Relaxed structures: ThOS

Films of ThOS with (100) faces were cut to different thicknesses. Each has the bulk's composition, and bare surfaces. The in-plane lattice was held at the bulk's, and all atoms relaxed.

The (100) surface of ThOS (P4/nmm), 3.9 Å film, relaxed in r2SCAN:
6
Lattice="3.9769 0 0 0 6.772 0 0 0 14.9682" pbc="T T F"
S 0 2.817 5.978
O 1.988 6.179 6.727
Th 0 5.214 7.417
Th 1.988 1.558 7.551
O 0 0.593 8.241
S 1.988 3.955 8.99

The (100) surface of ThOS (P4/nmm), 3.9 Å film, relaxed in PBEsol:
6
Lattice="3.9367 0 0 0 6.6953 0 0 0 14.9682" pbc="T T F"
S 0 2.762 6.003
O 1.968 6.117 6.709
Th 0 5.154 7.392
Th 1.968 1.542 7.576
O 0 0.578 8.259
S 1.968 3.933 8.965

The (100) surface of ThOS (P4/nmm), 5.9 Å film, relaxed in r2SCAN:
9
Lattice="3.9769 0 0 0 6.772 0 0 0 16.9365" pbc="T T F"
O 1.988 6.129 5.872
S 0 2.569 6.543
Th 0 5.508 6.55
O 0 0.175 8.468
Th 1.988 1.787 8.468
S 1.988 4.58 8.468
S 0 2.569 10.393
Th 0 5.508 10.386
O 1.988 6.129 11.065

The (100) surface of ThOS (P4/nmm), 5.9 Å film, relaxed in PBEsol:
9
Lattice="3.9367 0 0 0 6.6953 0 0 0 16.9365" pbc="T T F"
O 1.968 6.071 5.889
S 0 2.547 6.572
Th 0 5.435 6.572
O 0 0.178 8.468
Th 1.968 1.748 8.468
S 1.968 4.527 8.468
S 0 2.547 10.364
Th 0 5.435 10.364
O 1.968 6.071 11.047

The (100) surface of ThOS (P4/nmm), 7.9 Å film, relaxed in r2SCAN:
12
Lattice="3.9769 0 0 0 6.772 0 0 0 18.9047" pbc="T T F"
S 0 2.442 6.41
O 1.988 6.312 6.451
Th 0 5.255 6.79
Th 1.988 1.348 8.202
O 0 6.763 8.442
S 1.988 4.293 8.652
S 0 2.479 10.253
O 1.988 0.009 10.463
Th 0 5.424 10.703
Th 1.988 1.517 12.115
O 0 0.46 12.454
S 1.988 4.33 12.494

The (100) surface of ThOS (P4/nmm), 7.9 Å film, relaxed in PBEsol:
12
Lattice="3.9367 0 0 0 6.6953 0 0 0 18.9047" pbc="T T F"
S 0 2.404 6.457
O 1.968 6.236 6.479
Th 0 5.178 6.818
Th 1.968 1.326 8.229
O 0 6.672 8.47
S 1.968 4.231 8.67
S 0 2.464 10.235
O 1.968 0.024 10.435
Th 0 5.37 10.675
Th 1.968 1.518 12.086
O 0 0.459 12.426
S 1.968 4.291 12.448

The (100) surface of ThOS (P4/nmm), 9.8 Å film, relaxed in r2SCAN:
15
Lattice="3.9769 0 0 0 6.772 0 0 0 20.8729" pbc="T T F"
O 1.988 6.228 6.182
S 0 2.503 6.49
Th 0 5.356 6.634
O 0 0.092 8.377
Th 1.988 1.531 8.365
S 1.988 4.407 8.588
O 1.988 0.142 10.436
S 0 2.509 10.436
Th 0 5.613 10.436
S 1.988 4.407 12.285
O 0 0.092 12.496
Th 1.988 1.531 12.508
Th 0 5.356 14.239
S 0 2.503 14.383
O 1.988 6.228 14.691

The (100) surface of ThOS (P4/nmm), 9.8 Å film, relaxed in PBEsol:
15
Lattice="3.9367 0 0 0 6.6953 0 0 0 20.8729" pbc="T T F"
O 1.968 6.231 6.3
S 0 2.485 6.533
Th 0 5.293 6.69
O 0 0.08 8.41
Th 1.968 1.488 8.377
S 1.968 4.335 8.605
O 1.968 0.124 10.436
S 0 2.482 10.436
Th 0 5.52 10.436
S 1.968 4.335 12.268
O 0 0.08 12.463
Th 1.968 1.488 12.496
Th 0 5.293 14.183
S 0 2.485 14.34
O 1.968 6.231 14.573
